Tetragonal Ag8As from first principles

The starting structure is a calculated one from the Alexandria database (agm003268420).

How was it computed?
Structure relaxed by r2SCAN in our DFT code. Relaxed separately: PBEsol (our DFT code) and the machine-learned potential MACE-MPA-0.

Computing times, on virtual CPUs of a shared AMD EPYC server
Method | k-points | One run
r2SCAN (our DFT code) | 8×8×8 | 74 s on 1 CPU
r2SCAN (VASP) | 8×8×8 | not given
PBEsol (our DFT code) | 8×8×8 | 50 s on 1 CPU
TASK (VASP) | 8×8×8 | not given
r2SCAN+SOC (our DFT code) | 8×8×8 | 67 s on 4 CPUs
HSE06 (our DFT code) | 8×8×8 | 42 s on 16 CPUs
MACE-MPA-0 | n/a | under 1 s on 1 CPU
One run is the wall time to compute the 9-atom cell from scratch, at fixed geometry with those k-points, plus any analysis of its bands, orbitals and charges, which differs between methods.

The density of states is a broadened average over interpolated bands, and can be 20% or more from the value at the Fermi level itself.

Where are the atoms?
The crystal is tetragonal (I4/mmm). Its primitive cell in JSON:
{"lattice_angstrom": [[-4.3828, 4.3828, 2.0456], [4.3828, -4.3828, 2.0456], [4.3828, 4.3828, -2.0456]], "species": ["As", "Ag", "Ag", "Ag", "Ag", "Ag", "Ag", "Ag", "Ag"], "fractional": [[0.0, 0.0, 0.0], [0.3325, 0.3325, 0.665], [0.6675, 0.6675, 0.335], [0.3325, 0.6675, 0.0], [0.6675, 0.3325, 0.0], [0.0, 0.3345, 0.3345], [0.0, 0.6655, 0.6655], [0.3345, 0.0, 0.3345], [0.6655, 0.0, 0.6655]]}

What does the calculation predict?
Formation energy (eV/atom): r2SCAN gives 0.044, PBEsol gives 0.035, MACE-MPA-0 gives 0.036
Volume per atom (Å³): r2SCAN gives 17.46, PBEsol gives 16.82, MACE-MPA-0 gives 18.09
Bulk modulus (GPa): PBEsol gives 115, MACE-MPA-0 gives 82
Density of states at E_F (states/eV per atom): r2SCAN gives 0.27, PBEsol gives 0.28
Shear modulus (GPa): PBEsol gives 27, MACE-MPA-0 gives 22

It has no band gap in r2SCAN. It has none in HSE06 either.

What is known of its stability?
At 0 K, PBEsol finds no imaginary vibration at the zone centre. In r2SCAN it is unstable against its elements.